Relaxed structures: BaSrTi2O6

Biaxial strain was applied to BaSrTi2O6 in the (010) plane. Positive strain is tensile. Indices refer to the conventional cell of the ordered crystal (Cm). On the cubic axes of the simpler crystal in which Sr and Ba aren't told apart, (010) is of the type {110}. The atoms and the rest of the lattice relaxed, so that the only stress is the imposed one.

BaSrTi2O6 (Cm), -1.6% biaxial strain in the (010) plane, relaxed in PBEsol (VASP):
{"group": "Cm", "cell": {"a": 5.504, "b": 5.633, "c": 7.765, "beta": 90.13}, "sites": [["Ba", "2a", 0.4975, 0.5, 0.0028], ["O", "2a", 0.4855, 0, 0.5029], ["O", "2a", 0.4906, 0, 0.003], ["O", "4b", 0.2392, 0.2513, 0.7444], ["O", "4b", 0.2393, 0.2515, 0.2616], ["Sr", "2a", 0.0012, 0, 0.5028], ["Ti", "2a", 0.005, 0.5, 0.748], ["Ti", "2a", 0.0054, 0.5, 0.2573]]}

BaSrTi2O6 (Cm), -0.8% biaxial strain in the (010) plane, relaxed in PBEsol (VASP):
{"group": "Cm", "cell": {"a": 5.549, "b": 5.608, "c": 7.828, "beta": 90.13}, "sites": [["Ba", "2a", 0.4981, 0.5, 0.0022], ["O", "2a", 0.485, 0, 0.5036], ["O", "2a", 0.4905, 0, 0.0044], ["O", "4b", 0.2381, 0.2513, 0.7452], ["O", "4b", 0.2383, 0.2514, 0.2623], ["Sr", "2a", 0.0028, 0, 0.5018], ["Ti", "2a", 0.0063, 0.5, 0.746], ["Ti", "2a", 0.0069, 0.5, 0.2558]]}

BaSrTi2O6 (Cm), +0.8% biaxial strain in the (010) plane, relaxed in PBEsol (VASP):
{"group": "Cm", "cell": {"a": 5.638, "b": 5.565, "c": 7.954, "beta": 90.13}, "sites": [["Ba", "2a", 0.4989, 0.5, 0.9996], ["O", "2a", 0.4846, 0, 0.5063], ["O", "2a", 0.4906, 0, 0.0106], ["O", "4b", 0.2361, 0.251, 0.7479], ["O", "4b", 0.2368, 0.2512, 0.265], ["Sr", "2a", 0.0057, 0, 0.4976], ["Ti", "2a", 0.0075, 0.5, 0.7389], ["Ti", "2a", 0.0091, 0.5, 0.25]]}

BaSrTi2O6 (Cm), +1.6% biaxial strain in the (010) plane, relaxed in PBEsol (VASP):
{"group": "Cm", "cell": {"a": 5.683, "b": 5.542, "c": 8.017, "beta": 90.13}, "sites": [["Ba", "2a", 0.4891, 0.5, 0.9989], ["O", "2a", 0.0039, 0.5, 0.5072], ["O", "2a", 0.4976, 0, 0.0128], ["O", "4b", 0.2524, 0.2489, 0.2656], ["O", "4b", 0.2534, 0.2491, 0.7483], ["Sr", "2a", 0.4813, 0.5, 0.4964], ["Ti", "2a", 0.4786, 0, 0.2489], ["Ti", "2a", 0.48, 0, 0.7368]]}

BaSrTi2O6 (Cm), +1.6% biaxial strain in the (010) plane, other dimensions held, relaxed in PBEsol (VASP):
{"group": "Cm", "cell": {"a": 5.683, "b": 5.584, "c": 8.017, "beta": 90.13}, "sites": [["Ba", "2a", 0.5, 0.5, 0.9988], ["O", "2a", 0.4832, 0, 0.5073], ["O", "2a", 0.4902, 0, 0.013], ["O", "4b", 0.2338, 0.2514, 0.7483], ["O", "4b", 0.2353, 0.2517, 0.2657], ["Sr", "2a", 0.0088, 0, 0.4961], ["Ti", "2a", 0.0099, 0.5, 0.7367], ["Ti", "2a", 0.0118, 0.5, 0.2489]]}
